Orthorhombic Hf3CoPt2Ge3 from first principles

Hf3CoPt2Ge3 was derived from HfPtGe (Pnma) by relaxing it anew from a structure of space group P-62m, then replacing 33.3% of the Pt by Co in an ordered pattern.

VASP relaxed the cell in r2SCAN, with PBE PAW potentials (Co, Ge_d, Hf_pv, Pt), a 500 eV cutoff, Gaussian smearing of 0.1 eV. That geometry also served for LDA (VASP). A copy was also relaxed with the machine-learned potential SevenNet-l3i5.

Computing times, on virtual CPUs of a shared AMD EPYC server
Method | k-points | One run
r2SCAN (VASP) | 6×6×9 | not given
r2SCAN (GPAW) | 6×6×9 | 5.7 min on 8 CPUs
LDA (VASP) | 6×6×9 | not given
r2SCAN-L (VASP) | 6×6×9 | not given
SevenNet-l3i5 | n/a | under 1 s on 1 CPU
One run is the wall time to compute the 9-atom cell from scratch, at fixed geometry with those k-points, plus any analysis of its bands, orbitals and charges, which differs between methods.

The properties listed below are for a state with no moment on Co. The density of states is a broadened average over interpolated bands, and can be 20% or more from the value at the Fermi level itself.

data_Hf3CoPt2Ge3
_symmetry_space_group_name_H-M 'Amm2'
_symmetry_Int_Tables_number 38
_cell_length_a 3.886
_cell_length_b 11.635
_cell_length_c 6.428
_cell_angle_alpha 90
_cell_angle_beta 90
_cell_angle_gamma 90
loop_
_atom_site_label
_atom_site_fract_x
_atom_site_fract_y
_atom_site_fract_z
Ge1 0 0 0.9717
Ge2 0.5 0.342 0.01
Hf1 0 0 0.4263
Hf2 0 0.288 0.2975
Co1 0.5 0 0.7483
Pt1 0.5 0.1309 0.1193

At 0 K, SevenNet-l3i5 finds no imaginary vibration in a supercell of 72 atoms. Its r2SCAN energy of mixing from HfPtGe and HfCoGe in the P-62m structure is +7 meV/atom.

Formation energy (eV/atom): r2SCAN gives −0.824, SevenNet-l3i5 gives −0.822
Volume per atom (Å³): r2SCAN gives 16.14, SevenNet-l3i5 gives 16.44
Bulk modulus (GPa): SevenNet-l3i5 gives 173
Density of states within 0.4 eV of E_F (states/eV per atom): r2SCAN gives 0.53, LDA gives 0.58

It has no band gap in r2SCAN, and the states at the Fermi level are mainly Co d, Hf d and Pt d.